La2NiAg (P4/mmm)

This crystal was derived from Sc2NiAg (P4/mmm) by replacing Sc by La.

Method
We optimised the atoms and lattice with plane-wave r2SCAN in our DFT code, keeping the symmetry. For comparison we relaxed it with PBEsol (our DFT code).

Computing times, on virtual CPUs of a shared Intel Xeon server
Method | k-points | One run
r2SCAN (our DFT code) | 11×11×5 | 56 s on 1 CPU
PBEsol (our DFT code) | 11×11×5 | 51 s on 1 CPU
rSCAN (VASP) | 11×11×5 | not given
HSE06 (our DFT code) | 9×9×4 | 50 s on 4 CPUs
HSE12s (our DFT code) | 9×9×4 | 55 s on 4 CPUs
PBEsol+DMFT (w2dynamics) | 14×14×6 | not given
One run is the wall time to compute the 4-atom cell from scratch, at fixed geometry with those k-points, plus any analysis of its bands, orbitals and charges, which differs between methods. DMFT's k-points and times are for primitive cells, which can have fewer atoms, and one run covers its bands and all the iterations of its loop.

A machine-learned potential finds that this structure, once disturbed, distorts and gains at least 56 meV per atom. The properties listed below are for a state with no moment on Ni. The plasma energy is the unscreened one, from the bands' slopes on the Fermi surface, which was sampled on a fine grid of its own, and not on the k-mesh. It is not the plasmon's energy, which is shifted by transitions between bands. Among metals that have been measured, Drude fits to optical data mostly come within 10% of such values for simple and noble metals. They are up to about 40% lower for transition metals and their compounds, and lower still for strongly correlated ones. The mean over directions is a root mean square. The product ρλ of resistivity and mean free path follows from the Fermi surface alone, which was sampled on a fine grid of its own, and not on the k-mesh. It assumes one mean free path λ for all electrons, and gives neither ρ nor λ by itself. The smaller it is, the less resistivity a thin film's or wire's surfaces add. As a guide to real films it is rough: among metals that have been measured, fits to resistivity against thickness match it for some, and are larger for most, at times tenfold. The mean over directions is a harmonic one.

Structure
data_La2NiAg
_symmetry_space_group_name_H-M 'P4/mmm'
_symmetry_Int_Tables_number 123
_cell_length_a 3.636
_cell_length_b 3.636
_cell_length_c 7.493
_cell_angle_alpha 90
_cell_angle_beta 90
_cell_angle_gamma 90
loop_
_atom_site_label
_atom_site_fract_x
_atom_site_fract_y
_atom_site_fract_z
La1 0 0 0.2219
Ni1 0.5 0.5 0
Ag1 0.5 0.5 0.5

Properties
Formation energy (eV/atom): r2SCAN gives −0.220, PBEsol gives −0.211
Volume per atom (Å³): r2SCAN gives 24.76, PBEsol gives 23.54
Drude plasma energy (mean over directions), in eV: r2SCAN gives 4.82, PBEsol gives 4.85
Resistivity times mean free path, ρλ (mean over directions), in 10⁻¹⁶ Ω m²: r2SCAN gives 10.07, PBEsol gives 9.38

It has no band gap in r2SCAN. It has none in HSE06 or HSE12s either. Dynamical mean-field theory (PBEsol+DMFT in w2dynamics; U = 8.5 eV and J = 0.93 eV on Ni d; no 4f states) describes the paramagnet at 600 K. Such results depend on U and J. The paramagnet is a Fermi liquid. It has a mass enhancement of 1.1 and no large unscreened d moment.

Stability
At 0 K, PBEsol finds no imaginary vibration at the zone centre, though the machine-learned potential SevenNet-0 finds it unstable against strain.